Relaxed structures: MoO3

Biaxial strain was applied to MoO3 in the (001) plane. Positive strain is tensile. The atoms and the rest of the lattice relaxed, so that the only stress is the imposed one.

MoO3 (P21/m), relaxed in r2SCAN+rVV10 (VASP):
{"group": "P2_1/m", "cell": {"a": 3.902, "b": 3.687, "c": 7.038, "beta": 103.61}, "sites": [["Mo", "2e", 0.1663, 0.75, 0.2111], ["O", "2e", 0.0566, 0.25, 0.1334], ["O", "2e", 0.2287, 0.75, 0.4548], ["O", "2e", 0.4034, 0.25, 0.8218]]}

MoO3 (P21/m), relaxed in LDA (SIESTA):
{"group": "P2_1/m", "cell": {"a": 3.816, "b": 3.684, "c": 6.939, "beta": 103.81}, "sites": [["Mo", "2e", 0.1536, 0.75, 0.2113], ["O", "2e", 0.0557, 0.25, 0.1334], ["O", "2e", 0.2294, 0.75, 0.461], ["O", "2e", 0.4014, 0.25, 0.825]]}

MoO3 (P21/m), -0.5% biaxial strain in the (001) plane, relaxed in r2SCAN+rVV10 (VASP):
{"group": "P2_1/m", "cell": {"a": 3.882, "b": 3.668, "c": 7.084, "beta": 103.48}, "sites": [["Mo", "2e", 0.1642, 0.75, 0.2119], ["O", "2e", 0.0547, 0.25, 0.1332], ["O", "2e", 0.2285, 0.75, 0.4539], ["O", "2e", 0.4033, 0.25, 0.8221]]}

MoO3 (P21/m), -0.5% biaxial strain in the (001) plane, relaxed in rev-vdW-DF2 (VASP):
{"group": "P2_1/m", "cell": {"a": 3.883, "b": 3.684, "c": 7.313, "beta": 103.23}, "sites": [["Mo", "2e", 0.158, 0.75, 0.207], ["O", "2e", 0.0536, 0.25, 0.1307], ["O", "2e", 0.2236, 0.75, 0.4427], ["O", "2e", 0.4054, 0.25, 0.8262]]}

MoO3 (P21/m), -0.5% biaxial strain in the (001) plane, relaxed in LDA (SIESTA):
{"group": "P2_1/m", "cell": {"a": 3.797, "b": 3.665, "c": 6.981, "beta": 103.68}, "sites": [["Mo", "2e", 0.1512, 0.75, 0.2118], ["O", "2e", 0.0539, 0.25, 0.1329], ["O", "2e", 0.2291, 0.75, 0.4599], ["O", "2e", 0.402, 0.25, 0.8258]]}

MoO3 (P21/m), -1% biaxial strain in the (001) plane, relaxed in r2SCAN+rVV10 (VASP):
{"group": "P2_1/m", "cell": {"a": 3.863, "b": 3.649, "c": 7.132, "beta": 103.33}, "sites": [["Mo", "2e", 0.1619, 0.75, 0.2126], ["O", "2e", 0.0528, 0.25, 0.1329], ["O", "2e", 0.2281, 0.75, 0.4529], ["O", "2e", 0.4035, 0.25, 0.8225]]}

MoO3 (P21/m), -1% biaxial strain in the (001) plane, relaxed in rev-vdW-DF2 (VASP):
{"group": "P2_1/m", "cell": {"a": 3.863, "b": 3.666, "c": 7.367, "beta": 103.07}, "sites": [["Mo", "2e", 0.1556, 0.75, 0.2076], ["O", "2e", 0.0518, 0.25, 0.1304], ["O", "2e", 0.223, 0.75, 0.4415], ["O", "2e", 0.4056, 0.25, 0.8267]]}

MoO3 (P21/m), -1% biaxial strain in the (001) plane, relaxed in LDA (SIESTA):
{"group": "P2_1/m", "cell": {"a": 3.778, "b": 3.647, "c": 7.03, "beta": 103.56}, "sites": [["Mo", "2e", 0.1486, 0.75, 0.2125], ["O", "2e", 0.0522, 0.25, 0.1325], ["O", "2e", 0.2289, 0.75, 0.4587], ["O", "2e", 0.4028, 0.25, 0.8265]]}

MoO3 (P21/m), -1.5% biaxial strain in the (001) plane, relaxed in r2SCAN+rVV10 (VASP):
{"group": "P2_1/m", "cell": {"a": 3.843, "b": 3.631, "c": 7.18, "beta": 103.2}, "sites": [["Mo", "2e", 0.1596, 0.75, 0.2134], ["O", "2e", 0.051, 0.25, 0.1327], ["O", "2e", 0.2276, 0.75, 0.452], ["O", "2e", 0.4037, 0.25, 0.8228]]}

MoO3 (P21/m), -1.5% biaxial strain in the (001) plane, relaxed in rev-vdW-DF2 (VASP):
{"group": "P2_1/m", "cell": {"a": 3.844, "b": 3.647, "c": 7.431, "beta": 102.93}, "sites": [["Mo", "2e", 0.1533, 0.75, 0.2082], ["O", "2e", 0.0501, 0.25, 0.13], ["O", "2e", 0.2225, 0.75, 0.44], ["O", "2e", 0.4059, 0.25, 0.8272]]}

MoO3 (P21/m), -1.5% biaxial strain in the (001) plane, relaxed in LDA (SIESTA):
{"group": "P2_1/m", "cell": {"a": 3.759, "b": 3.629, "c": 7.085, "beta": 103.44}, "sites": [["Mo", "2e", 0.146, 0.75, 0.2134], ["O", "2e", 0.0509, 0.25, 0.132], ["O", "2e", 0.2286, 0.75, 0.4577], ["O", "2e", 0.4036, 0.25, 0.8271]]}

MoO3 (P21/m), -1.5% biaxial strain in the (001) plane, other dimensions held, relaxed in r2SCAN+rVV10 (VASP):
{"group": "P2_1/m", "cell": {"a": 3.843, "b": 3.631, "c": 7.03, "beta": 103.41}, "sites": [["Mo", "2e", 0.1622, 0.75, 0.2162], ["O", "2e", 0.052, 0.25, 0.1345], ["O", "2e", 0.2312, 0.75, 0.4601], ["O", "2e", 0.4022, 0.25, 0.8209]]}

MoO3 (P21/m), -1.5% biaxial strain in the (001) plane, other dimensions held, relaxed in rev-vdW-DF2 (VASP):
{"group": "P2_1/m", "cell": {"a": 3.844, "b": 3.647, "c": 7.253, "beta": 103.18}, "sites": [["Mo", "2e", 0.1558, 0.75, 0.2117], ["O", "2e", 0.051, 0.25, 0.1322], ["O", "2e", 0.2264, 0.75, 0.4494], ["O", "2e", 0.4042, 0.25, 0.8245]]}

MoO3 (P21/m), -1.5% biaxial strain in the (001) plane, other dimensions held, relaxed in LDA (SIESTA):
{"group": "P2_1/m", "cell": {"a": 3.759, "b": 3.629, "c": 6.936, "beta": 103.62}, "sites": [["Mo", "2e", 0.1487, 0.75, 0.216], ["O", "2e", 0.0515, 0.25, 0.1338], ["O", "2e", 0.2321, 0.75, 0.4657], ["O", "2e", 0.4019, 0.25, 0.8253]]}
